Computed properties of CrV3O6 (R3)

This crystal was derived from CrFe3O6 (R3; itself made from Fe2O3 by substitution) by replacing Fe by V.

Structure relaxed by PBE in the program GPAW. Also run on that structure: revPBE (Quantum ESPRESSO). Relaxed separately: the machine-learned potential PET-OMat-S.

Computing times, on virtual CPUs of a shared server
Method | k-points | One run
PBE (GPAW) | 8×8×8 | 6.1 min on 8 CPUs
revPBE (Quantum ESPRESSO) | 8×8×8 | not given
PET-OMat-S | n/a | under 1 s on 1 CPU
One run is the wall time to compute the 10-atom cell from scratch, at fixed geometry with those k-points, plus any analysis of its bands, orbitals and charges, which differs between methods.

The density of states is a broadened average over interpolated bands, and can be 20% or more from the value at the Fermi level itself. PBE often misses the gap of magnetic compounds like this one. The spins were started antiparallel, and another order may lie lower.

The crystal is trigonal, R3 (No. 146, hexagonal axes), with a = 4.996 Å, c = 13.898 Å. Its sites are O 9b (0.3477, 0.0178, 0.0841), 9b (0.3111, 0.3117, 0.2489); Cr 3a (0, 0, 0.1563); V 3a (0, 0, 0.8435), 3a (0, 0, 0.6555), 3a (0, 0, 0.3457).

Property | Method and value
Formation energy (eV/atom) | PBE gives −2.113
Spin moment per atom (μB) | PBE gives 0.14, revPBE gives 0.12
Volume per atom (Å³) | PBE gives 10.01, PET-OMat-S gives 10.64
Bulk modulus (GPa) | PET-OMat-S gives 193
Density of states at E_F (states/eV per atom) | PBE gives 1.04, revPBE gives 1.27

It has no band gap in PBE, and the states at the Fermi level are mainly V d.

At 0 K, PET-OMat-S finds no imaginary vibration in a supercell of 80 atoms.